Relaxed structures: Zr3Ir2PdAl3

The outermost plane of Zr on both faces of a (10-10) film of Zr3Ir2PdAl3 was replaced by Ti, Hf or Ta. The film has 18 atoms in its cell. They relaxed, at the in-plane lattice that an earlier step gave it.

A (10-10) film of Zr3Ir2PdAl3, about 12 Å thick (on the ordered crystal's own axes), relaxed in PBEsol:
18
Lattice="7.1104 0 0 0 3.5178 0 0 0 24.2005" pbc="T T F"
Zr 5.152 0 6.707
Ir 7.066 1.759 7.11
Al 2.571 1.759 7.213
Zr 0.642 0 9.006
Pd 3.54 0 8.998
Al 5.376 1.759 9.079
Al 2.642 1.759 10.614
Ir 7.109 1.759 11.064
Zr 5.008 0 11.557
Zr 1.453 0 12.643
Ir 3.554 1.759 13.136
Al 6.197 1.759 13.587
Al 1.82 1.759 15.122
Zr 4.198 0 15.195
Pd 7.095 0 15.202
Al 6.127 1.759 16.987
Ir 3.511 1.759 17.09
Zr 1.597 0 17.493

A (10-10) film of Zr3Ir2PdAl3, about 12 Å thick (on the ordered crystal's own axes), with Ti for the outermost Zr, relaxed in PBEsol:
18
Lattice="7.1104 0 0 0 3.5178 0 0 0 23.7869" pbc="T T F"
Ti 5.252 0 6.672
Ir 6.989 1.759 6.923
Al 2.534 1.759 7.073
Zr 0.638 0 8.811
Pd 3.565 0 8.757
Al 5.376 1.759 8.892
Al 2.642 1.759 10.39
Ir 7.109 1.759 10.871
Zr 5.002 0 11.351
Zr 1.447 0 12.436
Ir 3.554 1.759 12.916
Al 6.197 1.759 13.397
Al 1.821 1.759 14.895
Pd 0.01 0 15.03
Zr 4.193 0 14.976
Al 6.089 1.759 16.714
Ir 3.434 1.759 16.864
Ti 1.697 0 17.115

A (10-10) film of Zr3Ir2PdAl3, about 12 Å thick (on the ordered crystal's own axes), with Hf for the outermost Zr, relaxed in PBEsol:
18
Lattice="7.1104 0 0 0 3.5178 0 0 0 23.7869" pbc="T T F"
Hf 5.134 0 6.541
Ir 7.038 1.759 6.896
Al 2.558 1.759 6.997
Zr 0.645 0 8.789
Pd 3.55 0 8.79
Al 5.384 1.759 8.888
Al 2.654 1.759 10.405
Ir 0.012 1.759 10.855
Zr 5.022 0 11.36
Zr 1.467 0 12.427
Ir 3.567 1.759 12.932
Al 6.21 1.759 13.382
Al 1.829 1.759 14.899
Zr 4.2 0 14.998
Pd 7.105 0 14.997
Al 6.113 1.759 16.79
Ir 3.483 1.759 16.891
Hf 1.579 0 17.246

A (10-10) film of Zr3Ir2PdAl3, about 12 Å thick (on the ordered crystal's own axes), with Ta for the outermost Zr, relaxed in PBEsol:
18
Lattice="7.1104 0 0 0 3.5178 0 0 0 23.7869" pbc="T T F"
Ta 5.156 0 6.67
Al 2.602 1.759 6.942
Ir 6.988 1.759 6.878
Zr 0.669 0 8.783
Pd 3.552 0 8.802
Al 5.388 1.759 8.897
Al 2.642 1.759 10.412
Ir 0.008 1.759 10.844
Zr 4.992 0 11.364
Zr 1.436 0 12.423
Ir 3.563 1.759 12.943
Al 6.197 1.759 13.375
Al 1.833 1.759 14.89
Zr 4.224 0 15.004
Pd 7.107 0 14.985
Al 6.157 1.759 16.845
Ir 3.433 1.759 16.909
Ta 1.601 0 17.116
